Relaxed structures from a DFT study of interstitial Mo in GaAs (F-43m)

They can include metastable forms and reference structures, such as a clean host or a free molecule. Learned potentials proposed many of the starting structures, and made any amorphous part.

A periodic cell (As27Ga27Mo, charge +4), relaxed in r2SCAN:
55
Lattice="-8.502 0 8.502 0 8.502 8.502 -8.502 8.502 0" pbc="T T T"
Ga -0.112 0.158 0.1
Ga -2.755 2.796 0.057
Ga -5.688 5.684 0.168
Ga -2.709 0.16 2.695
Ga -0.068 2.787 2.735
Ga -2.841 5.635 2.848
Ga -8.472 5.668 2.847
Ga -5.673 8.459 2.848
Ga -5.645 2.829 2.853
As -4.244 4.234 4.249
As -7.065 7.055 4.255
As -9.884 9.92 4.286
Ga -2.847 2.829 5.645
Ga -11.149 5.69 5.628
Ga -8.472 8.461 5.646
Ga -5.658 0.1 5.655
Ga -8.462 2.831 5.67
Ga -5.654 5.643 5.656
Ga -0.152 5.681 5.683
Ga -2.838 8.457 5.674
Ga -5.657 11.126 5.659
As -7.064 4.238 7.068
As -9.884 7.095 7.11
As -4.248 7.055 7.066
As -12.72 9.904 7.097
As -7.099 9.868 7.106
As -9.93 12.703 7.103
Ga -5.668 2.832 8.466
Ga -8.466 5.637 8.473
Ga -2.841 5.67 8.473
Ga -11.315 8.498 8.507
Ga -5.639 8.46 8.474
Ga -8.495 11.312 8.499
As -9.909 4.283 9.906
As -12.711 7.093 9.936
As -7.103 7.098 9.89
As -15.527 9.916 9.929
As -9.911 9.915 9.909
As -4.286 9.928 9.884
As -12.713 12.705 9.887
As -7.1 12.702 9.938
As -9.904 15.539 9.91
Ga -5.626 5.692 11.159
Ga -8.506 8.502 11.312
Ga -11.321 11.314 11.325
As -9.925 7.094 12.713
As -12.712 9.867 12.719
As -7.095 9.903 12.721
As -9.882 12.703 12.72
As -12.677 15.529 12.708
As -15.536 12.687 12.786
Mo -14.157 14.157 14.16
As -9.931 9.927 15.527
As -12.774 12.707 15.542
As -15.614 15.523 15.637

A periodic cell (As27Ga27Mo, charge +4, net moment 2 μB), relaxed in r2SCAN:
55
Lattice="-8.502 0 8.502 0 8.502 8.502 -8.502 8.502 0" pbc="T T T"
Ga -0.115 0.128 0.11
Ga -2.74 2.762 0.083
Ga -5.667 5.671 0.171
Ga -2.703 0.131 2.699
Ga -0.083 2.753 2.714
Ga -5.646 2.835 2.852
Ga -2.845 5.639 2.852
Ga -8.468 5.655 2.854
Ga -5.667 8.457 2.858
As -4.242 4.232 4.252
As -7.063 7.05 4.256
As -9.885 9.906 4.29
Ga -2.836 2.836 5.648
Ga -11.161 5.676 5.649
Ga -5.657 0.143 5.655
Ga -8.475 2.838 5.671
Ga -5.652 5.639 5.658
Ga -0.152 5.676 5.664
Ga -8.461 8.459 5.65
Ga -2.851 8.46 5.67
Ga -5.66 11.173 5.657
As -7.065 4.235 7.068
As -9.881 7.097 7.11
As -4.246 7.051 7.067
As -12.708 9.912 7.104
As -7.092 9.883 7.1
As -9.921 12.711 7.101
Ga -5.663 2.835 8.466
Ga -8.465 5.641 8.467
Ga -2.844 5.655 8.467
Ga -11.309 8.496 8.513
Ga -5.644 8.459 8.464
Ga -8.489 11.319 8.501
As -9.909 4.289 9.907
As -12.707 7.098 9.945
As -7.107 7.101 9.879
As -15.52 9.901 9.921
As -9.908 9.922 9.909
As -4.29 9.909 9.896
As -12.718 12.708 9.884
As -7.095 12.708 9.941
As -9.905 15.513 9.912
Ga -5.645 5.675 11.149
Ga -8.508 8.501 11.307
Ga -11.323 11.319 11.32
As -9.932 7.1 12.711
As -12.72 9.884 12.722
As -7.105 9.915 12.716
As -15.583 12.694 12.731
As -9.89 12.71 12.721
As -12.696 15.559 12.707
Mo -14.162 14.172 14.149
As -9.927 9.91 15.53
As -12.735 12.708 15.594
As -15.596 15.554 15.625

A periodic cell (As27Ga27Mo, charge +2, net moment 2 μB), relaxed in r2SCAN:
55
Lattice="-8.502 0 8.502 0 8.502 8.502 -8.502 8.502 0" pbc="T T T"
Ga -2.807 0.023 2.791
Ga -0.017 2.789 2.804
Ga -2.85 5.645 2.825
Ga -5.7 8.49 2.806
As -4.263 4.238 4.242
As -7.091 7.062 4.244
As -9.928 9.914 4.256
Ga -8.52 8.475 5.621
Ga -5.715 0.023 5.696
Ga -2.85 2.831 5.655
Ga -5.679 5.645 5.655
Ga -0.022 5.68 5.689
Ga -11.281 5.82 5.721
Ga -2.828 8.489 5.674
Ga -5.829 11.216 5.769
As -7.092 4.228 7.067
As -9.868 7.097 7.14
As -4.263 7.059 7.067
As -7.146 9.817 7.148
As -12.753 9.915 7.077
As -9.929 12.73 7.078
Ga -5.7 2.791 8.489
Ga -8.501 5.59 8.505
Ga -2.816 5.679 8.486
Ga -11.388 8.475 8.486
Ga -5.63 8.463 8.513
Ga -0.014 8.488 8.491
Ga -8.511 11.346 8.495
Ga -2.832 11.3 8.483
Ga -5.705 14.182 8.487
As -9.939 4.229 9.915
As -12.763 7.062 9.916
As -7.12 7.076 9.883
As -9.857 9.814 9.857
As -15.606 9.893 9.903
As -4.27 9.919 9.911
As -12.73 12.707 9.897
As -7.096 12.738 9.91
As -9.925 15.586 9.901
Ga -11.229 11.212 11.181
Ga -5.72 5.758 11.294
Ga -5.677 11.335 11.329
Ga -8.519 14.183 11.302
Ga -8.492 8.461 11.374
As -9.939 7.06 12.741
As -12.762 9.933 12.744
As -7.097 9.919 12.735
Mo -12.762 12.744 12.746
As -9.956 12.72 12.725
As -15.62 12.71 12.776
As -12.752 15.657 12.756
Ga -8.524 11.299 14.174
As -9.926 9.893 15.582
As -12.783 12.72 15.552
As -15.608 15.586 15.582

A periodic cell (As27Ga27Mo), relaxed in r2SCAN:
55
Lattice="-8.502 0 8.502 0 8.502 8.502 -8.502 8.502 0" pbc="T T T"
Ga -2.834 5.668 2.836
Ga -11.324 8.506 2.828
Ga -5.68 8.504 2.825
Ga -8.49 11.33 2.845
As -7.087 7.077 4.243
As -4.252 4.247 4.254
As -9.917 9.919 4.257
Ga -8.507 8.486 5.647
Ga -11.292 5.73 5.719
Ga -5.67 5.669 5.669
Ga -14.179 8.505 5.683
Ga -11.334 11.336 5.673
Ga -5.734 11.272 5.736
Ga -8.494 14.175 5.694
As -7.078 4.238 7.08
As -9.895 7.086 7.113
As -4.24 7.076 7.086
As -12.75 9.918 7.089
As -7.107 9.869 7.115
As -9.913 12.748 7.092
Ga -8.507 0.02 8.501
Ga -8.499 5.625 8.507
Ga -11.36 8.486 8.501
Ga -5.64 8.486 8.51
Ga -14.164 11.329 8.512
Ga -8.502 11.339 8.504
Ga -2.84 11.332 8.495
Ga -11.311 14.177 8.509
Ga -5.695 14.179 8.499
As -9.923 4.239 9.93
As -12.763 7.076 9.922
As -7.102 7.087 9.904
As -15.587 9.923 9.92
As -9.89 9.869 9.899
As -4.25 9.919 9.923
As -7.09 12.75 9.917
As -12.728 12.759 9.891
As -9.911 15.606 9.912
Ga -5.708 5.731 11.296
Ga -11.273 11.273 11.268
Ga -5.672 11.335 11.335
Ga -8.511 14.178 11.313
Ga -8.494 8.486 11.366
As -12.758 9.886 12.75
As -9.897 12.766 12.727
As -9.917 7.075 12.765
As -7.083 9.92 12.757
As -15.611 12.762 12.779
Mo -12.756 12.786 12.753
As -12.75 15.635 12.758
Ga -11.329 8.505 14.176
Ga -8.515 11.333 14.162
As -9.923 9.925 15.584
As -12.781 12.764 15.62
As -15.597 15.606 15.599

A periodic cell (As27Ga27Mo, charge -2), relaxed in r2SCAN with forces of up to 0.15 eV/Å left:
55
Lattice="-8.502 0 8.502 0 8.502 8.502 -8.502 8.502 0" pbc="T T T"
Ga -5.783 5.561 0.228
Ga -2.842 5.658 2.843
As -9.908 9.903 4.122
As -4.264 4.194 4.236
As -7.094 7.077 4.216
Ga -5.671 5.649 5.635
Ga -8.561 8.484 5.621
Ga -11.443 11.128 5.596
Ga -8.444 2.819 5.651
Ga -0.249 5.544 5.764
As -9.917 6.982 7.025
As -4.25 7.095 7.035
As -7.109 9.912 7.018
As -7.056 4.254 7.096
As -12.852 9.815 7.107
As -10.086 12.54 7.078
Ga -2.842 5.608 8.4
Ga -11.359 8.39 8.439
Ga -8.485 0.061 8.464
Ga -11.313 2.97 8.461
Ga -8.404 5.758 8.534
Ga -5.68 8.527 8.459
Ga -8.553 11.241 8.492
Ga -14.127 11.343 8.515
As -4.225 9.986 9.799
As -9.844 15.494 9.754
As -9.872 4.319 9.916
As -12.792 7.067 9.95
As -9.9 9.754 9.905
As -15.581 9.968 9.93
As -12.669 12.751 9.883
As -6.889 7.06 10.007
As -7.171 12.577 10.026
Ga -2.765 8.468 11.024
Ga -14.17 8.533 11.342
Ga -11.272 11.284 11.265
Ga -8.502 14.14 11.309
Ga -8.468 2.925 11.359
Ga -8.415 8.423 11.373
Ga -5.662 11.206 11.383
Ga -13.649 14.318 11.46
As -12.768 9.988 12.739
As -9.843 12.684 12.689
As -9.949 7.084 12.778
As -7.037 9.805 12.86
As -15.693 12.898 12.851
As -12.272 16.188 12.995
Ga -11.337 14.125 13.875
Mo -13.88 14.302 13.91
Ga -11.354 8.554 14.137
Ga -14.194 11.401 14.151
Ga -14.281 16.765 14.327
As -9.93 9.975 15.566
As -12.897 12.858 15.695
As -15.78 15.361 15.75

A periodic cell (As27Ga27Mo, charge -2, net moment 2 μB), relaxed in r2SCAN with forces of up to 0.14 eV/Å left:
55
Lattice="-8.502 0 8.502 0 8.502 8.502 -8.502 8.502 0" pbc="T T T"
Ga -2.874 0.054 2.851
Ga -5.681 2.836 2.882
As -7.104 7.083 4.22
As -9.907 9.967 4.25
As -4.221 4.264 4.261
Ga -5.691 5.654 5.647
Ga -8.5 8.519 5.653
Ga -11.295 11.369 5.699
Ga -8.343 14.319 6.065
As -9.913 7.057 7.03
As -12.697 9.885 7.009
As -7.081 9.97 7.041
As -7.099 4.21 7.064
As -4.276 7.097 7.059
As -9.926 12.793 7.121
As -15.252 7.763 7.711
Ga -14.224 11.177 8.414
Ga -11.392 2.938 8.507
Ga -2.902 5.633 8.484
Ga -8.51 5.656 8.482
Ga -11.386 8.41 8.474
Ga -5.697 8.531 8.471
Ga -8.538 11.321 8.509
Ga -5.903 14.117 8.531
Ga -0.25 8.53 8.576
As -12.75 12.601 9.771
As -12.774 6.969 9.908
As -7.075 7.075 9.889
As -9.899 9.796 9.882
As -15.683 9.941 9.949
As -4.281 9.961 9.908
As -9.917 4.282 9.955
As -7.145 12.696 9.994
As -10.054 15.54 9.97
Ga -5.6 5.551 11.141
Ga -14.192 8.458 11.235
Ga -11.328 11.244 11.254
Ga -8.537 14.155 11.327
Ga -11.287 5.742 11.398
Ga -8.491 8.437 11.389
Ga -16.956 11.413 11.388
As -12.656 15.427 12.577
As -12.76 9.844 12.665
As -9.863 12.632 12.667
As -15.478 12.838 12.703
As -7.04 9.86 12.763
As -9.827 7.033 12.896
Ga -11.335 8.505 14.13
Ga -14.131 11.323 14.057
Ga -11.207 14.08 14.054
Ga -14.08 16.954 14.106
Ga -8.493 11.258 14.161
Mo -14.402 14.491 14.541
As -12.685 12.754 15.415
As -10.024 9.98 15.603

A periodic cell (As27Ga27Mo, charge -4), relaxed in r2SCAN with forces of up to 0.16 eV/Å left:
55
Lattice="-8.502 0 8.502 0 8.502 8.502 -8.502 8.502 0" pbc="T T T"
Ga -2.711 0.137 2.746
Ga -5.656 2.763 2.896
As -7.09 7.099 4.222
As -9.836 9.991 4.247
As -4.22 4.23 4.279
Ga -5.687 5.658 5.658
Ga -8.535 8.489 5.701
Ga -11.333 11.265 5.701
Ga -8.417 14.304 6.332
As -12.748 9.768 7.006
As -7.141 10.032 6.982
As -7.076 4.2 7.088
As -9.899 6.989 7.077
As -4.303 7.133 7.076
As -10.025 12.7 7.214
Ga -0.192 8.525 8.437
Ga -5.722 8.657 8.39
Ga -14.205 11.146 8.442
Ga -2.954 5.639 8.528
Ga -11.372 8.363 8.503
Ga -5.7 13.87 8.459
Ga -11.332 3.114 8.565
Ga -8.48 5.616 8.578
Ga -8.568 11.236 8.567
As -7.046 7.2 9.815
As -4.222 10.004 9.85
As -12.778 12.609 9.846
As -12.725 6.87 9.92
As -15.652 9.862 9.929
As -9.964 15.548 9.892
As -9.943 9.762 9.977
As -7.116 12.643 9.993
As -9.738 4.154 10.113
Ga -5.499 5.763 11.126
Ga -14.108 8.447 11.228
Ga -11.359 11.245 11.341
Ga -8.486 14.147 11.311
Ga -11.183 5.676 11.433
Ga -8.478 8.391 11.45
Ga -16.539 11.415 11.69
As -7.409 5.336 12.443
As -12.502 15.614 12.529
As -12.915 9.995 12.729
As -9.858 12.682 12.685
As -7.001 9.795 12.83
As -9.876 7.076 13.005
Ga -14.776 11.57 13.647
Ga -11.445 8.6 14.104
Ga -11.263 14.122 14.066
Ga -14.074 16.698 14.075
Ga -8.488 11.255 14.169
Mo -14.468 14.076 14.418
As -12.653 12.524 15.223
As -10.056 10.021 15.596
As -15.291 15.97 16.083

A periodic cell (As27Ga27Mo, charge -4, net moment 2 μB), relaxed in r2SCAN:
55
Lattice="-8.502 0 8.502 0 8.502 8.502 -8.502 8.502 0" pbc="T T T"
Ga -2.789 0.102 2.799
As -7.094 7.092 4.217
As -9.877 9.969 4.244
As -4.241 4.205 4.274
Ga -5.693 5.648 5.65
Ga -14.072 8.402 5.674
Ga -8.538 8.493 5.696
Ga -11.322 11.284 5.704
Ga -8.466 14.226 6.196
As -7.162 10.061 6.96
As -7.072 4.178 7.074
As -9.871 6.989 7.098
As -4.307 7.125 7.058
As -12.673 9.814 7.101
As -10.01 12.677 7.238
Ga -5.697 8.686 8.312
Ga -5.627 13.875 8.384
Ga -2.949 5.647 8.518
Ga -0.206 8.567 8.458
Ga -14.191 11.183 8.473
Ga -11.331 3.133 8.57
Ga -8.43 5.62 8.568
Ga -11.294 8.373 8.571
Ga -8.578 11.178 8.598
As -6.927 7.196 9.712
As -4.225 9.992 9.85
As -12.734 6.882 9.906
As -15.657 9.887 9.92
As -12.727 12.605 9.88
As -7.086 12.656 9.922
As -9.985 15.556 9.906
As -9.734 4.197 10.117
As -9.821 9.661 10.089
Ga -5.474 5.756 11.129
Ga -14.121 8.453 11.225
Ga -11.3 11.178 11.335
Ga -8.466 14.148 11.275
Ga -11.227 5.674 11.446
Ga -5.674 11.265 11.364
Ga -8.323 8.073 11.567
Ga -16.574 11.426 11.702
As -7.504 5.512 12.313
As -12.939 10.024 12.706
As -9.835 12.68 12.662
As -12.57 15.578 12.682
As -7.025 9.789 12.791
As -10.005 7.085 13.068
Ga -14.89 11.636 13.609
Ga -11.511 8.637 14.127
Ga -11.223 14.066 14.133
Ga -8.491 11.248 14.152
Mo -14.502 14.139 14.344
As -12.688 12.476 15.198
As -10.068 10.041 15.597
As -15.316 15.951 16.045

A periodic cell (As27Ga27Mo, charge -3, net moment 1 μB), relaxed in r2SCAN with forces of up to 0.11 eV/Å left:
55
Lattice="-8.502 0 8.502 0 8.502 8.502 -8.502 8.502 0" pbc="T T T"
Ga -2.797 0.099 2.825
Ga -5.654 2.808 2.867
As -7.085 7.099 4.228
As -4.223 4.239 4.282
As -9.872 9.946 4.275
Ga -5.678 5.671 5.663
Ga -8.536 8.467 5.714
Ga -11.319 11.303 5.703
Ga -8.442 14.26 6.158
As -7.145 9.991 7.001
As -7.069 4.224 7.097
As -9.883 6.987 7.116
As -4.289 7.137 7.078
As -12.704 9.841 7.078
As -9.989 12.721 7.208
Ga -5.713 8.637 8.404
Ga -5.658 13.873 8.36
Ga -2.909 5.672 8.514
Ga -11.347 8.368 8.53
Ga -0.171 8.601 8.497
Ga -14.179 11.227 8.475
Ga -11.334 3.06 8.571
Ga -8.472 5.607 8.608
Ga -8.545 11.243 8.556
As -7.017 7.182 9.84
As -12.738 6.867 9.884
As -15.597 9.871 9.928
As -4.236 9.98 9.878
As -12.718 12.657 9.87
As -7.088 12.683 9.932
As -9.963 15.58 9.925
As -9.922 9.782 9.981
As -9.763 4.129 10.105
Ga -5.477 5.758 11.157
Ga -14.095 8.421 11.235
Ga -8.463 14.162 11.295
Ga -11.207 5.662 11.407
Ga -8.471 8.386 11.436
Ga -11.34 11.244 11.353
Ga -16.59 11.326 11.681
As -7.439 5.203 12.326
As -12.902 9.979 12.72
As -9.854 12.711 12.677
As -12.616 15.6 12.712
As -7.046 9.871 12.786
As -9.89 7.075 12.967
Ga -14.815 11.477 13.643
Ga -11.438 8.592 14.11
Ga -11.233 14.096 14.138
Ga -8.499 11.305 14.18
Ga -14.138 16.93 14.16
Mo -14.48 13.982 14.294
As -12.641 12.483 15.234
As -10.042 10.018 15.59
As -15.384 15.902 15.954

A periodic cell (As27Ga27Mo, charge -3, net moment 3 μB), relaxed in r2SCAN with forces of up to 0.13 eV/Å left:
55
Lattice="-8.502 0 8.502 0 8.502 8.502 -8.502 8.502 0" pbc="T T T"
Ga -2.847 0.091 2.809
Ga -5.661 2.845 2.849
Ga -8.481 5.715 2.865
Ga -7.985 11 3.334
As -4.233 4.27 4.269
As -7.072 7.157 4.276
As -9.95 9.897 4.309
Ga -6.272 11.231 5.074
Ga -8.486 2.84 5.687
Ga -5.667 5.694 5.676
Ga -14.151 8.505 5.706
Ga -11.353 11.319 5.699
Ga -11.306 5.704 5.761
Ga -8.535 8.512 5.762
Ga -8.514 14.007 5.83
As -7.067 4.266 7.114
As -4.26 7.141 7.086
As -12.714 9.898 7.136
As -7.108 9.981 7.069
As -9.865 7.062 7.181
As -9.977 12.703 7.205
Ga -8.533 0.071 8.487
Ga -11.369 2.997 8.47
Ga -14.087 5.715 8.542
Ga -2.848 5.713 8.51
Ga -5.727 8.568 8.458
Ga -14.144 11.321 8.507
Ga -8.512 5.606 8.622
Ga -11.276 8.492 8.573
Ga -8.484 11.296 8.572
As -6.98 7.082 9.901
As -15.526 9.872 9.89
As -4.272 9.977 9.868
As -12.645 12.707 9.889
As -7.073 12.792 9.942
As -9.922 15.627 9.929
As -9.825 4.077 10.006
As -12.656 7.057 9.987
As -9.835 9.867 10.028
Ga -11.209 5.601 11.327
Ga -14.072 8.507 11.322
Ga -14.013 14.116 11.274
Ga -8.438 8.364 11.415
Ga -11.282 11.296 11.389
As -7.795 4.931 11.976
As -7.068 9.908 12.775
As -12.765 9.962 12.768
As -9.898 12.792 12.782
As -12.68 15.649 12.784
As -9.898 7.028 12.877
Mo -14.537 13.74 13.79
Ga -11.358 8.524 14.113
As -12.851 12.79 15.498
As -9.972 9.966 15.568
As -15.561 15.637 15.659

A periodic cell (As27Ga27Mo, charge -1, net moment 1 μB), relaxed in r2SCAN:
55
Lattice="-8.502 0 8.502 0 8.502 8.502 -8.502 8.502 0" pbc="T T T"
Ga -2.823 0.01 2.833
Ga -5.664 8.488 2.841
Ga -8.471 11.322 2.851
As -7.095 7.073 4.239
As -4.251 4.25 4.253
As -9.915 9.926 4.256
Ga -8.502 8.483 5.648
Ga -11.302 5.736 5.712
Ga -5.675 5.668 5.674
Ga -14.174 8.51 5.682
Ga -11.33 11.337 5.676
Ga -5.722 11.271 5.736
Ga -8.483 14.169 5.695
As -7.08 4.228 7.084
As -9.9 7.091 7.107
As -4.236 7.073 7.089
As -12.748 9.924 7.089
As -7.103 9.874 7.109
As -9.912 12.753 7.091
Ga -8.504 0.019 8.503
Ga -8.501 5.625 8.505
Ga -11.36 8.481 8.505
Ga -5.64 8.485 8.508
Ga -14.157 11.321 8.528
Ga -8.501 11.336 8.505
Ga -11.311 14.169 8.517
Ga -5.692 14.171 8.494
As -9.918 4.228 9.93
As -12.767 7.071 9.915
As -7.099 7.088 9.905
As -15.581 9.91 9.926
As -9.897 9.873 9.902
As -4.253 9.927 9.921
As -12.733 12.762 9.898
As -7.097 12.755 9.914
As -9.914 15.615 9.911
Ga -11.33 5.667 11.333
Ga -5.696 5.734 11.304
Ga -11.276 11.271 11.277
Ga -5.677 11.341 11.332
Ga -8.52 14.172 11.316
Ga -8.496 8.486 11.365
As -12.766 9.905 12.739
As -9.908 12.769 12.731
As -9.913 7.073 12.77
As -7.088 9.926 12.756
As -15.602 12.763 12.775
Mo -12.757 12.775 12.754
As -12.751 15.642 12.757
Ga -11.348 8.505 14.158
Ga -8.528 11.335 14.159
As -9.93 9.918 15.579
As -12.776 12.771 15.61
As -15.596 15.614 15.598
Ga -11.348 11.334 16.986

A periodic cell (As27Ga27Mo, charge +1, net moment 1 μB), relaxed in r2SCAN:
55
Lattice="-8.502 0 8.502 0 8.502 8.502 -8.502 8.502 0" pbc="T T T"
Ga -2.817 0.013 2.803
Ga -2.85 5.654 2.828
Ga -8.51 11.315 2.825
As -4.262 4.235 4.243
As -7.087 7.063 4.229
As -9.924 9.91 4.252
Ga -8.531 8.449 5.62
Ga -2.846 2.824 5.658
Ga -11.31 5.732 5.693
Ga -5.675 5.654 5.655
Ga -8.517 14.169 5.699
Ga -5.826 11.257 5.802
As -7.084 4.231 7.068
As -9.909 7.053 7.1
As -4.248 7.063 7.069
As -7.147 9.793 7.131
As -12.756 9.911 7.08
As -9.921 12.721 7.085
Ga -8.511 5.598 8.495
Ga -11.389 8.451 8.475
Ga -5.634 8.452 8.514
Ga -14.182 11.315 8.497
Ga -8.513 11.308 8.494
Ga -2.846 11.319 8.489
Ga -11.305 14.169 8.491
Ga -5.726 14.175 8.493
As -9.939 4.231 9.922
As -12.779 7.063 9.919
As -7.112 7.055 9.892
As -9.876 9.793 9.86
As -15.601 9.918 9.909
As -4.266 9.912 9.911
As -12.707 12.716 9.891
As -7.105 12.725 9.902
As -9.919 15.6 9.896
Ga -11.2 11.259 11.185
Ga -5.715 5.723 11.294
Ga -14.188 8.518 11.321
Ga -5.68 11.328 11.326
Ga -8.512 14.175 11.283
Ga -8.491 8.451 11.369
As -7.096 9.911 12.738
As -12.764 9.975 12.744
As -9.907 12.723 12.688
Mo -12.763 12.767 12.745
As -12.764 15.653 12.745
As -9.938 7.063 12.756
As -15.619 12.718 12.798
Ga -11.343 8.517 14.164
Ga -5.703 8.515 14.188
Ga -8.516 11.318 14.16
As -9.931 9.923 15.577
As -12.824 12.721 15.598
As -15.613 15.6 15.588
Ga -8.516 8.519 16.991

A periodic cell (As27Ga27Mo, charge +3, net moment 3 μB), relaxed in r2SCAN:
55
Lattice="-8.502 0 8.502 0 8.502 8.502 -8.502 8.502 0" pbc="T T T"
Ga -0.019 2.784 2.793
Ga -2.852 5.643 2.832
Ga -5.714 8.473 2.79
As -4.262 4.237 4.242
As -7.089 7.06 4.25
As -9.935 9.912 4.252
Ga -2.854 2.828 5.649
Ga -8.515 8.487 5.607
Ga -5.673 5.643 5.651
Ga -0.024 5.688 5.696
Ga -2.811 8.472 5.694
Ga -11.235 5.796 5.773
Ga -5.811 11.209 5.784
As -7.087 4.236 7.068
As -4.267 7.058 7.069
As -7.157 9.832 7.141
As -12.754 9.912 7.069
As -9.936 12.728 7.07
As -9.857 7.131 7.151
Ga -5.711 2.783 8.483
Ga -8.512 5.585 8.493
Ga -2.809 5.687 8.48
Ga -11.4 8.487 8.492
Ga -5.622 8.486 8.493
Ga -0.011 8.483 8.493
Ga -2.812 11.286 8.501
Ga -8.515 11.366 8.491
Ga -5.717 14.192 8.505
As -7.167 7.133 9.838
As -9.866 9.833 9.848
As -9.937 4.236 9.92
As -12.757 7.059 9.918
As -15.607 9.889 9.901
As -4.269 9.913 9.918
As -12.755 12.728 9.916
As -7.091 12.728 9.916
As -9.922 15.581 9.9
Ga -5.792 5.788 11.213
Ga -11.221 11.208 11.198
Ga -2.808 8.504 11.292
Ga -5.672 11.33 11.335
Ga -8.502 14.192 11.289
Ga -8.513 8.486 11.382
As -9.937 7.059 12.738
As -12.763 9.904 12.746
As -7.09 9.912 12.737
Mo -12.759 12.72 12.75
As -9.936 12.732 12.739
As -12.762 15.578 12.746
As -15.592 12.73 12.752
Ga -5.715 8.504 14.197
Ga -8.507 11.287 14.194
As -9.919 9.887 15.589
As -12.77 12.73 15.574
As -15.608 15.582 15.587

A periodic cell (As64Ga64Mo, charge +2, net moment 2 μB), relaxed in r2SCAN:
129
Lattice="-11.336 0 11.336 0 11.336 11.336 -11.336 11.336 0" pbc="T T T"
Ga -0.015 0.022 0.013
Ga -2.826 2.834 0.007
Ga -2.821 0.022 2.82
Ga -0.012 2.831 2.822
Ga -5.657 2.851 2.828
Ga -8.502 5.684 2.841
Ga -2.838 5.667 2.83
Ga -11.336 8.52 2.834
Ga -5.675 8.51 2.842
Ga -8.512 11.344 2.834
As -4.25 4.261 4.248
As -9.92 9.929 4.249
As -7.086 7.093 4.256
As -12.753 12.762 4.25
Ga -5.631 0.046 5.632
Ga -0.015 5.645 5.642
Ga -2.831 2.849 5.657
Ga -8.501 2.859 5.669
Ga -11.329 5.684 5.667
Ga -5.666 5.677 5.666
Ga -14.182 8.53 5.651
Ga -8.504 8.513 5.666
Ga -2.846 8.509 5.672
Ga -11.336 11.344 5.658
Ga -5.672 11.334 5.668
As -7.085 4.268 7.085
As -9.914 7.093 7.083
As -4.257 7.093 7.086
As -12.755 9.922 7.083
As -7.085 9.922 7.084
As -15.583 12.779 7.087
As -9.911 12.759 7.083
As -12.76 15.598 7.089
Ga -8.537 0.047 8.539
Ga -11.342 2.851 8.512
Ga -5.669 2.858 8.5
Ga -14.174 5.655 8.518
Ga -8.504 5.677 8.504
Ga -2.843 5.681 8.501
Ga -11.327 8.51 8.495
Ga -5.667 8.513 8.503
Ga -0.011 8.538 8.529
Ga -8.502 11.333 8.498
Ga -2.839 11.346 8.511
Ga -14.151 11.365 8.478
Ga -11.365 14.146 8.477
Ga -16.926 8.681 8.58
Ga -8.663 16.899 8.617
As -9.922 4.261 9.919
As -12.749 7.094 9.906
As -7.084 7.093 9.913
As -9.922 9.928 9.92
As -4.251 9.929 9.919
As -18.419 12.78 9.923
As -12.757 12.755 9.926
As -7.086 12.757 9.908
As -15.584 15.597 9.922
As -12.759 18.43 9.918
As -15.515 9.981 9.991
As -9.993 15.503 10.004
Ga -8.513 2.85 11.339
Ga -11.339 5.667 11.332
Ga -5.669 5.681 11.327
Ga -19.855 8.531 11.323
Ga -8.498 8.509 11.325
Ga -2.837 8.52 11.335
Ga -11.333 11.338 11.336
Ga -5.659 11.346 11.332
Ga -14.174 14.181 11.332
Ga -14.139 8.477 11.366
Ga -17.028 11.365 11.354
Ga -8.473 14.139 11.372
Ga -11.36 17.036 11.361
As -9.913 7.093 12.744
As -7.085 9.925 12.746
As -15.58 12.754 12.748
As -18.417 15.598 12.746
As -15.589 18.43 12.749
As -12.755 4.257 12.751
As -15.6 7.094 12.756
As -18.422 9.922 12.751
As -12.744 9.925 12.761
As -9.922 12.747 12.766
As -21.256 12.762 12.753
As -4.25 12.763 12.75
As -12.751 15.589 12.753
As -7.089 15.605 12.756
As -9.913 18.433 12.751
As -12.754 21.263 12.752
Ga -17.029 14.146 14.141
Ga -14.145 17.035 14.145
Ga -8.527 5.645 14.157
Ga -11.348 8.48 14.157
Ga -5.643 8.538 14.162
Ga -14.169 11.338 14.172
Ga -8.476 11.355 14.162
Ga -11.33 14.18 14.175
As -9.958 9.961 15.549
As -15.501 15.502 15.512
As -12.763 7.093 15.592
As -15.586 9.929 15.583
As -12.74 12.748 15.582
As -18.423 12.759 15.594
As -7.086 12.781 15.584
As -21.267 15.583 15.574
As -9.922 15.599 15.583
As -18.399 18.402 15.57
As -12.755 18.433 15.592
As -15.576 21.281 15.574
Ga -16.888 16.897 16.843
Ga -8.56 8.618 16.952
Ga -11.345 11.356 17.029
Ga -14.133 14.139 17.032
Ga -19.853 14.19 16.988
As -12.76 9.925 18.42
As -15.597 12.757 18.419
As -9.921 12.78 18.419
As -18.418 15.642 18.424
As -12.75 15.604 18.417
As -21.276 18.402 18.443
Mo -18.422 18.437 18.421
As -15.626 18.414 18.415
As -18.407 21.341 18.435
Ga -16.989 14.184 19.853
As -18.426 18.414 21.217
As -12.755 12.763 21.255
As -15.579 15.585 21.261
As -21.268 21.282 21.265
Ga -16.988 16.99 22.667
